Crystal record: LaSrZn2 (Fm-3m)

This crystal was derived from BaSrZn2 (Fm-3m) by replacing Ba by La.

Method
We optimised the atoms and lattice with plane-wave r2SCAN in our DFT code, keeping the symmetry. For comparison we relaxed it with PBEsol (our DFT code).

Computing times, on virtual CPUs of a shared AMD EPYC server
Method | k-points | One run
r2SCAN (our DFT code) | 9×9×9 | 20 s on 1 CPU
PBEsol (our DFT code) | 9×9×9 | 16 s on 1 CPU
r2SCAN+rVV10 (our DFT code) | 9×9×9 | 15 s on 1 CPU
r2SCAN-L (VASP) | 9×9×9 | not given
HSE06 (our DFT code) | 7×7×7 | 25 s on 4 CPUs
N12-SX (VASP) | 8×8×8 | not given
One run is the wall time to compute the 4-atom cell from scratch, at fixed geometry with those k-points, plus any analysis of its bands, orbitals and charges, which differs between methods. N12-SX (VASP) takes its exact exchange from every second k-point along each axis.

The plasma energy is the unscreened one, from the bands' slopes on the Fermi surface, which was sampled on a fine grid of its own, and not on the k-mesh. It is not the plasmon's energy, which is shifted by transitions between bands. Among metals that have been measured, Drude fits to optical data mostly come within 10% of such values for simple and noble metals. They are up to about 40% lower for transition metals and their compounds, and lower still for strongly correlated ones. The resistivity is only the part that phonons cause in a perfect, ordered crystal, by the Boltzmann equation with harmonic phonons and no thermal expansion. ABINIT's is scaled to our DFT code's PBEsol plasma energy. In tests, half of 74 compounds measured 1.1 to 2 times r2SCAN's value, or 1.2 to 2.1 times PBEsol's, in part from their defects. A quarter measured more, carbides often several times as much, and a few about a third less than was computed.

Structure
{"space_group": "Fm-3m (No. 225)", "abc_angstrom": [7.609, 7.609, 7.609], "angles": [90, 90, 90], "sites": [["Zn", "8c", 0.25, 0.25, 0.25], ["Sr", "4b", 0, 0, 0.5], ["La", "4a", 0, 0, 0]]}

Properties
Method | Formation energy (eV/atom) | Volume per atom (Å³) | Resistivity from phonons at 300 K (mean over directions), in μΩ cm | Drude plasma energy (mean over directions), in eV
r2SCAN | −0.245 | 27.53 | 28.5 | 4.45
PBEsol | −0.193 | 26.31 | 27.2 | 4.35

It has no band gap in r2SCAN, and the states at the Fermi level are mainly La d and Zn p. It has none in HSE06 or N12-SX either.

Stability
At 0 K, r2SCAN finds no imaginary vibration in a supercell of 32 atoms.